Relaxed structures: GaTe

Sheets with different numbers of (0001) layers were taken from layered GaTe, stacked as in the bulk. Each sheet stands free in vacuum, and its atoms and in-plane lattice relaxed.

A sheet of GaTe (P63/mmc), 1 layer, relaxed in PBE+D3 (CP2K):
4
Lattice="4.1237 0 0 -2.0618 3.5712 0 0 0 18.0143" pbc="T T F"
Te 2.062 1.19 6.51
Ga 0 2.381 7.781
Ga 0 2.381 10.233
Te 2.062 1.19 11.504

A sheet of GaTe (P63/mmc), 2 layers, relaxed in r2SCAN+D3(BJ) (GPAW):
8
Lattice="4.0609 0 0 -2.0304 3.5168 0 0 0 26.344" pbc="T T F"
Te 2.03 1.172 6.438
Ga 0 2.345 7.698
Ga 0 2.345 10.125
Te 2.03 1.172 11.384
Te 0 2.345 14.96
Ga 2.03 1.172 16.219
Ga 2.03 1.172 18.646
Te 0 2.345 19.906

A sheet of GaTe (P63/mmc), 2 layers, relaxed in PBE+D3 (CP2K):
8
Lattice="4.1292 0 0 -2.0646 3.576 0 0 0 26.344" pbc="T T F"
Te 2.065 1.192 6.532
Ga 0 2.384 7.8
Ga 0 2.384 10.24
Te 2.065 1.192 11.495
Te 0 2.384 14.849
Ga 2.065 1.192 16.104
Ga 2.065 1.192 18.544
Te 0 2.384 19.812
